Relaxed structures: TaNbC

The amount of Hf in TaNbC was varied, by putting it in place of one Nb atom in cells of 27, 18 and 12 atoms. In each cell the atoms and the lattice relaxed.

Hf substituting for Nb in TaNbC (P3m1), 11.1% Hf, relaxed in PBE (VASP):
{"group": "R3m", "cell": {"a": 9.402, "c": 14.975}, "sites": [["C", "9b", 0.2211, 0.4422, 0.4454], ["C", "9b", 0.2218, 0.1109, 0.112], ["C", "9b", 0.2221, 0.111, 0.4443], ["Hf", "3a", 0, 0, 0.6904], ["Nb", "3a", 0, 0, 0.0281], ["Nb", "3a", 0, 0, 0.36], ["Nb", "18c", 0.0002, 0.3327, 0.0273], ["Ta", "9b", 0.1101, 0.5551, 0.8621], ["Ta", "9b", 0.1102, 0.5551, 0.1937], ["Ta", "9b", 0.1108, 0.2216, 0.8618]]}

Hf substituting for Nb in TaNbC (P3m1), 16.7% Hf, relaxed in PBE (VASP):
{"group": "P31m", "cell": {"a": 5.436, "c": 10.006}, "sites": [["C", "3c", 0, 0.6635, 0.9972], ["C", "3c", 0, 0.6674, 0.5005], ["Hf", "1a", 0, 0, 0.1304], ["Nb", "1a", 0, 0, 0.6252], ["Nb", "2b", "1/3", "2/3", 0.124], ["Nb", "2b", "1/3", "2/3", 0.6262], ["Ta", "3c", 0, 0.3319, 0.8737], ["Ta", "3c", 0, 0.3364, 0.3766]]}

Hf substituting for Nb in TaNbC (P3m1), 25% Hf, relaxed in PBE (VASP):
12
Lattice="-3.1419 0.004 -5.0126 3.1419 0.004 -5.0126 3.1419 -5.4467 0.0044" pbc="T T T"
Ta 0 -1.816 -6.288
Ta 3.142 -1.804 -6.259
Ta 1.561 -4.539 -6.249
Ta 4.723 -4.539 -6.249
C 3.142 -5.442 -5.015
C 1.587 -2.71 -5.03
C 3.142 -0.015 -5.023
Nb 3.142 -3.631 -3.762
Nb -1.562 -0.902 -3.762
Nb 1.562 -0.902 -3.762
Hf 0 -3.623 -3.696
C 1.554 -2.714 -0.017
